Relaxed structures: HfNbO4

In HfNbO4, every Hf atom was replaced by Si, Ti or Ge. Each began in the structure of HfNbO4, and the atoms and the lattice relaxed within its symmetry.

TiNbO4 (R-3m), spin-polarized, unstable to distortion according to a learned potential, relaxed in PBE (VASP):
{"group": "R-3m", "cell": {"a": 3.504, "c": 16.9}, "sites": [["Nb", "3a", 0, 0, 0], ["O", "6c", 0, 0, 0.1242], ["O", "6c", 0, 0, 0.3733], ["Ti", "3b", 0, 0, 0.5]]}

TiNbO4 (R-3m), held on the lattice of HfNbO4, spin-polarized, relaxed in PBE (VASP):
{"group": "R-3m", "cell": {"a": 3.552, "c": 17.572}, "sites": [["Nb", "3a", 0, 0, 0], ["O", "6c", 0, 0, 0.1224], ["O", "6c", 0, 0, 0.3724], ["Ti", "3b", 0, 0, 0.5]]}
